Relaxed structures: AuInSi

In AuInSi, every Au atom was replaced by Ni, Pd or Ag. Each began in the structure of AuInSi, and the atoms and the lattice relaxed within its symmetry.

AuInSi (I4mm), unstable to distortion according to a learned potential, relaxed in PBEsol (GPAW) (doubtful):
{"group": "I4mm", "cell": {"a": 3.125, "c": 11.711}, "sites": [["Au", "2a", 0, 0, 0.9827], ["In", "2a", 0, 0, 0.6641], ["Si", "2a", 0, 0, 0.3532]]}

AuInSi (I4mm), unstable to distortion according to a learned potential, relaxed in PW91 (VASP):
{"group": "I4mm", "cell": {"a": 3.223, "c": 11.878}, "sites": [["Au", "2a", 0, 0, 0.9757], ["In", "2a", 0, 0, 0.665], ["Si", "2a", 0, 0, 0.3593]]}

NiInSi (I4mm), unstable to distortion according to a learned potential, relaxed in PBEsol (GPAW):
{"group": "I4mm", "cell": {"a": 2.904, "c": 11.113}, "sites": [["In", "2a", 0, 0, 0.6527], ["Ni", "2a", 0, 0, 0.977], ["Si", "2a", 0, 0, 0.3702]]}

NiInSi (I4mm), unstable to distortion according to a learned potential, relaxed in PW91 (VASP):
{"group": "I4mm", "cell": {"a": 2.972, "c": 11.273}, "sites": [["In", "2a", 0, 0, 0.654], ["Ni", "2a", 0, 0, 0.9732], ["Si", "2a", 0, 0, 0.3728]]}

PdInSi (I4mm), unstable to distortion according to a learned potential, relaxed in PW91 (VASP):
{"group": "I4mm", "cell": {"a": 3.173, "c": 11.127}, "sites": [["In", "2a", 0, 0, 0.6635], ["Pd", "2a", 0, 0, 0.9716], ["Si", "2a", 0, 0, 0.365]]}

AgInSi (I4mm), unstable to distortion according to a learned potential, relaxed in PBEsol (GPAW) (doubtful):
{"group": "I4mm", "cell": {"a": 3.031, "c": 12.206}, "sites": [["Ag", "2a", 0, 0, 0.9878], ["In", "2a", 0, 0, 0.6649], ["Si", "2a", 0, 0, 0.3473]]}

AgInSi (I4mm), unstable to distortion according to a learned potential, relaxed in PW91 (VASP):
{"group": "I4mm", "cell": {"a": 3.11, "c": 12.414}, "sites": [["Ag", "2a", 0, 0, 0.9847], ["In", "2a", 0, 0, 0.6667], ["Si", "2a", 0, 0, 0.3486]]}

PdInSi (I4mm), held on the lattice of AuInSi, relaxed in PBEsol (GPAW):
{"group": "I4mm", "cell": {"a": 3.125, "c": 11.711}, "sites": [["In", "2a", 0, 0, 0.6603], ["Pd", "2a", 0, 0, 0.9731], ["Si", "2a", 0, 0, 0.3666]]}

PdInSi (I4mm), held on the lattice of AuInSi, relaxed in PW91 (VASP):
{"group": "I4mm", "cell": {"a": 3.225, "c": 11.881}, "sites": [["In", "2a", 0, 0, 0.6648], ["Pd", "2a", 0, 0, 0.964], ["Si", "2a", 0, 0, 0.3712]]}
